Relaxed structures: MnFe2Ni2

The amount of Co in MnFe2Ni2 was varied, by putting it in place of one Fe atom (next to 8 Fe and 4 Mn) in cells of 25 and 10 atoms. In each cell the atoms and the lattice relaxed.

Co substituting for Fe (next to 8 Fe and 4 Mn) in MnFe2Ni2 (I4mm), 10% Co, spin-polarized, relaxed in PBE (VASP):
{"group": "I4", "cell": {"a": 5.543, "c": 17.609}, "sites": [["Co", "2a", 0, 0, 0.0031], ["Fe", "2a", 0, 0, 0.4016], ["Fe", "8c", 0.1001, 0.2998, 0.5053], ["Fe", "8c", 0.1004, 0.3008, 0.9015], ["Mn", "2a", 0, 0, 0.5965], ["Mn", "8c", 0.0996, 0.3005, 0.0966], ["Ni", "2a", 0, 0, 0.1973], ["Ni", "2a", 0, 0, 0.8], ["Ni", "8c", 0.0995, 0.3001, 0.6972], ["Ni", "8c", 0.1001, 0.2999, 0.2998]]}
